ZrWHf2N4 (P-3m1)

ZrWHf2N4 was built from ZrWMo2N4 (P-3m1; itself made from MoN by substitution) by replacing Mo by Hf.

Method
We optimised the atoms and lattice with plane-wave PBEsol in VASP, keeping the symmetry. For comparison we relaxed it with the machine-learned potential PET-OMat-S.

Computing times, on virtual CPUs of a shared server
Method | k-points | One run
PBEsol (VASP) | 15×15×3 | 4.2 min on 2 CPUs
revTPSS (VASP) | 15×15×3 | 10 min on 2 CPUs
PET-OMat-S | n/a | under 1 s on 1 CPU
One run is the wall time to compute the 8-atom cell from scratch, at fixed geometry with those k-points, plus any analysis of its bands, orbitals and charges, which differs between methods.

A machine-learned potential finds that this structure, once disturbed, distorts and gains at least 18 meV per atom. The density of states is a broadened average over interpolated bands, and can be 20% or more from the value at the Fermi level itself.

Structure
The crystal is trigonal (P-3m1). Its primitive cell in extended XYZ format, in Å:
8
Lattice="3.0214 0 0 -1.5107 2.6166 0 0 0 11.4897" pbc="T T T"
N 1.511 0.872 1.5
N 0 1.744 4.366
N 1.511 0.872 7.124
N 0 1.744 9.99
Zr 0 0 0
Hf 0 0 2.9
Hf 0 0 8.59
W 0 0 5.745

Stability
At 0 K, PET-OMat-S finds it unstable, with imaginary vibration in a supercell of 32 atoms (down to 164i cm⁻¹).

Properties
Formation energy (eV/atom): PBEsol gives −1.236, PET-OMat-S gives −1.094
Volume per atom (Å³): PBEsol gives 11.35, PET-OMat-S gives 11.76
Bulk modulus (GPa): PET-OMat-S gives 254
Density of states at E_F (states/eV per atom): PBEsol gives 0.44

It has no band gap in PBEsol, and the states at the Fermi level are mainly Hf d, W d and Zr d.